Computed properties of CaCd3O2S2 (Pmm2)

This crystal was modelled from Mg2OS (Pmmn) by replacing Mg by Ca, then replacing 75% of the Ca by Cd in an ordered pattern.

How was it computed?
The geometry is from HSE06 (VASP, 520 eV cutoff) under symmetry constraints. Single-point runs followed with r2SCAN+D4 (VASP). Values from r2SCAN (VASP) follow a separate relaxation.

Computing times, on virtual CPUs of a shared Intel Xeon server
Method | k-points | One run
HSE06 (VASP) | 4×4×2 | 12 min on 16 CPUs
r2SCAN (VASP) | 10×8×4 | 3.2 min on 6 CPUs
r2SCAN+D4 (VASP) | 10×8×4 | 5.4 min on 4 CPUs
MVS (VASP) | 10×8×4 | 3.7 min on 4 CPUs
One run is the wall time to compute the 8-atom cell from scratch, at fixed geometry with those k-points, plus any analysis of its bands, orbitals and charges, which differs between methods. Semilocal runs correct the energies, forces and stresses of HSE06 (VASP) for a coarse k-mesh, and a single run's time leaves them out.

A machine-learned potential finds that this structure, once disturbed, distorts and gains at least 17 meV per atom. The formation energy's elemental references include the S8 molecule. The HSE06 k-mesh is coarse, which can put its gap about 0.05 eV off.

What does the calculation predict?
Property | Method and value
Band gap (eV) | HSE06 gives 1.70, r2SCAN gives 1.14, r2SCAN+D4 gives 1.16
Formation energy (eV/atom) | HSE06 gives −1.274, r2SCAN gives −1.423
Volume per atom (Å³) | HSE06 gives 17.93, r2SCAN gives 17.92
Harmonic-mean electron mass (m_e) | r2SCAN gives 0.177
Harmonic-mean hole mass (m_e) | r2SCAN gives 0.77

In HSE06 the gap is indirect; the valence edge is mainly S p. PBEsol in the program VASP disagrees on the band gap, giving 0.55 eV. Local-orbital PBEsol in the program SIESTA disagrees on the band gap, giving 0.59 eV.

What is known of its stability?
At 0 K, PBEsol in the program VASP finds it unstable, with imaginary vibration at the zone centre (down to 60i cm⁻¹).

Where are the atoms?
The crystal is orthorhombic (Pmm2). Its primitive cell in POSCAR format:
CaCd3O2S2
1.0
3.8397 0 0
0 4.5775 0
0 0 8.1629
O Cd Ca S
2 3 1 2
Direct
0 0 0.4111
0.5 0.5 0.5874
0 0 0.1445
0.5 0.5 0.8573
0 0.5 0.4251
0.5 0 0.5669
0 0 0.8415
0.5 0.5 0.1661